Relaxed structures: Ni2PtAl3

Biaxial strain was applied to Ni2PtAl3 in the (10-10) plane. Positive strain is tensile. The atoms and the rest of the lattice relaxed, so that the only stress is the imposed one.

Ni2PtAl3 (P3m1), relaxed in rVV10 (our DFT code):
{"group": "P3m1", "cell": {"a": 2.811, "c": 12.221}, "sites": [["Al", "1a", 0, 0, 0.4905], ["Al", "1a", 0, 0, 0.9903], ["Al", "1b", "1/3", "2/3", 0.6817], ["Ni", "1c", "2/3", "1/3", 0.3409], ["Ni", "1c", "2/3", "1/3", 0.836], ["Pt", "1b", "1/3", "2/3", 0.1606]]}

Ni2PtAl3 (P3m1), -1% biaxial strain in the (10-10) plane, relaxed in r2SCAN (our DFT code):
{"group": "Cm", "cell": {"a": 4.849, "b": 2.743, "c": 11.973, "beta": 90.18}, "sites": [["Al", "2a", 0.0004, 0, 0.9914], ["Al", "2a", 0.3362, 0, 0.6823], ["Al", "2a", 0.4961, 0.5, 0.4891], ["Ni", "2a", 0.1652, 0.5, 0.3395], ["Ni", "2a", 0.1682, 0.5, 0.8365], ["Pt", "2a", 0.334, 0, 0.1612]]}

Ni2PtAl3 (P3m1), -1% biaxial strain in the (10-10) plane, relaxed in PBEsol (VASP):
{"group": "Cm", "cell": {"a": 4.849, "b": 2.742, "c": 11.944, "beta": 90.18}, "sites": [["Al", "2a", 0.0005, 0, 0.9915], ["Al", "2a", 0.3365, 0, 0.6827], ["Al", "2a", 0.4958, 0.5, 0.4886], ["Ni", "2a", 0.1649, 0.5, 0.3386], ["Ni", "2a", 0.1684, 0.5, 0.8367], ["Pt", "2a", 0.3339, 0, 0.1618]]}

Ni2PtAl3 (P3m1), -1% biaxial strain in the (10-10) plane, relaxed in rVV10 (our DFT code):
{"group": "Cm", "cell": {"a": 4.922, "b": 2.783, "c": 12.097, "beta": 90.2}, "sites": [["Al", "2a", 0.0004, 0, 0.9903], ["Al", "2a", 0.336, 0, 0.6813], ["Al", "2a", 0.4963, 0.5, 0.4908], ["Ni", "2a", 0.1652, 0.5, 0.3409], ["Ni", "2a", 0.1681, 0.5, 0.8358], ["Pt", "2a", 0.3341, 0, 0.1609]]}

Ni2PtAl3 (P3m1), -1% biaxial strain in the (10-10) plane, relaxed in HSE06 (our DFT code):
{"group": "Cm", "cell": {"a": 4.884, "b": 2.757, "c": 11.905, "beta": 90.09}, "sites": [["Al", "2a", 0.002, 0, 0.0083], ["Al", "2a", 0.3406, 0, 0.3161], ["Al", "2a", 0.4907, 0.5, 0.5127], ["Ni", "2a", 0.1623, 0.5, 0.66], ["Ni", "2a", 0.1712, 0.5, 0.1627], ["Pt", "2a", 0.3332, 0, 0.8402]]}

Ni2PtAl3 (P3m1), -0.5% biaxial strain in the (10-10) plane, relaxed in r2SCAN (our DFT code):
{"group": "Cm", "cell": {"a": 4.824, "b": 2.757, "c": 12.033, "beta": 90.09}, "sites": [["Al", "2a", 0.0002, 0, 0.9914], ["Al", "2a", 0.3348, 0, 0.6825], ["Al", "2a", 0.4979, 0.5, 0.4889], ["Ni", "2a", 0.1659, 0.5, 0.3395], ["Ni", "2a", 0.1674, 0.5, 0.8366], ["Pt", "2a", 0.3337, 0, 0.1611]]}

Ni2PtAl3 (P3m1), -0.5% biaxial strain in the (10-10) plane, relaxed in PBEsol (VASP):
{"group": "Cm", "cell": {"a": 4.822, "b": 2.756, "c": 12.005, "beta": 90.08}, "sites": [["Al", "2a", 0.0003, 0, 0.9916], ["Al", "2a", 0.335, 0, 0.6829], ["Al", "2a", 0.4977, 0.5, 0.4884], ["Ni", "2a", 0.1657, 0.5, 0.3386], ["Ni", "2a", 0.1676, 0.5, 0.8369], ["Pt", "2a", 0.3336, 0, 0.1617]]}

Ni2PtAl3 (P3m1), -0.5% biaxial strain in the (10-10) plane, relaxed in rVV10 (our DFT code):
{"group": "Cm", "cell": {"a": 4.895, "b": 2.797, "c": 12.158, "beta": 90.09}, "sites": [["Al", "2a", 0.0002, 0, 0.9903], ["Al", "2a", 0.3347, 0, 0.6815], ["Al", "2a", 0.498, 0.5, 0.4907], ["Ni", "2a", 0.1659, 0.5, 0.3409], ["Ni", "2a", 0.1674, 0.5, 0.8359], ["Pt", "2a", 0.3337, 0, 0.1608]]}

Ni2PtAl3 (P3m1), -0.5% biaxial strain in the (10-10) plane, relaxed in HSE06 (our DFT code):
{"group": "Cm", "cell": {"a": 4.856, "b": 2.771, "c": 11.965, "beta": 90.11}, "sites": [["Al", "2a", 0.0013, 0, 0.0083], ["Al", "2a", 0.338, 0, 0.3159], ["Al", "2a", 0.4941, 0.5, 0.5128], ["Ni", "2a", 0.1638, 0.5, 0.66], ["Ni", "2a", 0.1696, 0.5, 0.1626], ["Pt", "2a", 0.3333, 0, 0.8404]]}

Ni2PtAl3 (P3m1), +0.5% biaxial strain in the (10-10) plane, relaxed in r2SCAN (our DFT code):
{"group": "Cm", "cell": {"a": 4.776, "b": 2.785, "c": 12.154, "beta": 90.08}, "sites": [["Al", "2a", 0.002, 0, 0.5115], ["Al", "2a", 0.3318, 0, 0.317], ["Al", "2a", 0.4998, 0.5, 0.0085], ["Ni", "2a", 0.1659, 0.5, 0.1631], ["Ni", "2a", 0.1674, 0.5, 0.6606], ["Pt", "2a", 0.333, 0, 0.8393]]}

Ni2PtAl3 (P3m1), +0.5% biaxial strain in the (10-10) plane, relaxed in PBEsol (VASP):
{"group": "Cm", "cell": {"a": 4.772, "b": 2.783, "c": 12.125, "beta": 90.07}, "sites": [["Al", "2a", 0.0003, 0, 0.9917], ["Al", "2a", 0.1685, 0.5, 0.6834], ["Al", "2a", 0.4976, 0.5, 0.4879], ["Ni", "2a", 0.3323, 0, 0.3383], ["Ni", "2a", 0.3343, 0, 0.8372], ["Pt", "2a", 0.167, 0.5, 0.1614]]}

Ni2PtAl3 (P3m1), +0.5% biaxial strain in the (10-10) plane, relaxed in rVV10 (our DFT code):
{"group": "Cm", "cell": {"a": 4.844, "b": 2.825, "c": 12.28, "beta": 90.08}, "sites": [["Al", "2a", 0.0002, 0, 0.9903], ["Al", "2a", 0.1682, 0.5, 0.6819], ["Al", "2a", 0.4979, 0.5, 0.4903], ["Ni", "2a", 0.3325, 0, 0.3408], ["Ni", "2a", 0.3341, 0, 0.8361], ["Pt", "2a", 0.1671, 0.5, 0.1605]]}

Ni2PtAl3 (P3m1), +0.5% biaxial strain in the (10-10) plane, relaxed in HSE06 (our DFT code):
{"group": "Cm", "cell": {"a": 4.796, "b": 2.799, "c": 12.085, "beta": 90.1}, "sites": [["Al", "2a", 0.0012, 0, 0.0082], ["Al", "2a", 0.171, 0.5, 0.3154], ["Al", "2a", 0.4946, 0.5, 0.5131], ["Ni", "2a", 0.3306, 0, 0.6601], ["Ni", "2a", 0.336, 0, 0.1623], ["Pt", "2a", 0.1665, 0.5, 0.8408]]}

Ni2PtAl3 (P3m1), +1% biaxial strain in the (10-10) plane, relaxed in r2SCAN (our DFT code):
{"group": "Cm", "cell": {"a": 4.754, "b": 2.799, "c": 12.215, "beta": 90.16}, "sites": [["Al", "2a", 0.0003, 0, 0.9916], ["Al", "2a", 0.1696, 0.5, 0.6833], ["Al", "2a", 0.496, 0.5, 0.4883], ["Ni", "2a", 0.332, 0, 0.3393], ["Ni", "2a", 0.3348, 0, 0.837], ["Pt", "2a", 0.1673, 0.5, 0.1605]]}

Ni2PtAl3 (P3m1), +1% biaxial strain in the (10-10) plane, relaxed in PBEsol (VASP):
{"group": "Cm", "cell": {"a": 4.749, "b": 2.797, "c": 12.186, "beta": 90.15}, "sites": [["Al", "2a", 0.0004, 0, 0.9919], ["Al", "2a", 0.17, 0.5, 0.6837], ["Al", "2a", 0.4956, 0.5, 0.4876], ["Ni", "2a", 0.3317, 0, 0.3382], ["Ni", "2a", 0.335, 0, 0.8374], ["Pt", "2a", 0.1673, 0.5, 0.1612]]}

Ni2PtAl3 (P3m1), +1% biaxial strain in the (10-10) plane, relaxed in rVV10 (our DFT code):
{"group": "Cm", "cell": {"a": 4.819, "b": 2.839, "c": 12.342, "beta": 90.17}, "sites": [["Al", "2a", 0.0041, 0, 0.5099], ["Al", "2a", 0.3304, 0, 0.3178], ["Al", "2a", 0.4996, 0.5, 0.0096], ["Ni", "2a", 0.1652, 0.5, 0.1637], ["Ni", "2a", 0.1682, 0.5, 0.6592], ["Pt", "2a", 0.3325, 0, 0.8397]]}

Ni2PtAl3 (P3m1), +1% biaxial strain in the (10-10) plane, relaxed in HSE06 (our DFT code):
{"group": "Cm", "cell": {"a": 4.774, "b": 2.813, "c": 12.146, "beta": 90.09}, "sites": [["Al", "2a", 0.0018, 0, 0.0081], ["Al", "2a", 0.1735, 0.5, 0.3151], ["Al", "2a", 0.4915, 0.5, 0.5134], ["Ni", "2a", 0.3291, 0, 0.6602], ["Ni", "2a", 0.3375, 0, 0.1621], ["Pt", "2a", 0.1666, 0.5, 0.841]]}

Ni2PtAl3 (P3m1), +1% biaxial strain in the (10-10) plane, other dimensions held, relaxed in r2SCAN (our DFT code):
{"group": "Cm", "cell": {"a": 4.799, "b": 2.799, "c": 12.215, "beta": 90.0}, "sites": [["Al", "2a", 0.0002, 0, 0.9918], ["Al", "2a", 0.1685, 0.5, 0.6835], ["Al", "2a", 0.4977, 0.5, 0.4879], ["Ni", "2a", 0.3326, 0, 0.3391], ["Ni", "2a", 0.3342, 0, 0.8372], ["Pt", "2a", 0.1669, 0.5, 0.1604]]}

Ni2PtAl3 (P3m1), +1% biaxial strain in the (10-10) plane, other dimensions held, relaxed in PBEsol (VASP):
{"group": "Cm", "cell": {"a": 4.797, "b": 2.797, "c": 12.186, "beta": 90.0}, "sites": [["Al", "2a", 0.0003, 0, 0.9921], ["Al", "2a", 0.1688, 0.5, 0.684], ["Al", "2a", 0.4973, 0.5, 0.4872], ["Ni", "2a", 0.3323, 0, 0.3379], ["Ni", "2a", 0.3344, 0, 0.8377], ["Pt", "2a", 0.1669, 0.5, 0.1611]]}

Ni2PtAl3 (P3m1), +1% biaxial strain in the (10-10) plane, other dimensions held, relaxed in rVV10 (our DFT code):
{"group": "Cm", "cell": {"a": 4.869, "b": 2.839, "c": 12.342, "beta": 90.0}, "sites": [["Al", "2a", 0.0024, 0, 0.5103], ["Al", "2a", 0.3315, 0, 0.3176], ["Al", "2a", 0.4998, 0.5, 0.0093], ["Ni", "2a", 0.1658, 0.5, 0.1635], ["Ni", "2a", 0.1675, 0.5, 0.6595], ["Pt", "2a", 0.3331, 0, 0.8398]]}

Ni2PtAl3 (P3m1), +1% biaxial strain in the (10-10) plane, other dimensions held, relaxed in HSE06 (our DFT code):
{"group": "Cm", "cell": {"a": 4.824, "b": 2.813, "c": 12.146, "beta": 90.0}, "sites": [["Al", "2a", 0.0012, 0, 0.9921], ["Al", "2a", 0.1705, 0.5, 0.6852], ["Al", "2a", 0.4951, 0.5, 0.4862], ["Ni", "2a", 0.3307, 0, 0.3396], ["Ni", "2a", 0.3358, 0, 0.8381], ["Pt", "2a", 0.1666, 0.5, 0.1588]]}
